Relaxed structures: Ni2AuSn

In Ni2AuSn, every Ni atom was replaced by Cu or Pt. Each began in the structure of Ni2AuSn, and the atoms and the lattice relaxed within its symmetry.

Pt2AuSn (Fm-3m), held on the lattice of Ni2AuSn, relaxed in PBE (GPAW):
{"group": "Fm-3m", "cell": {"a": 6.207}, "sites": [["Au", "4a", 0, 0, 0], ["Pt", "8c", 0.25, 0.25, 0.25], ["Sn", "4b", 0, 0, 0.5]]}
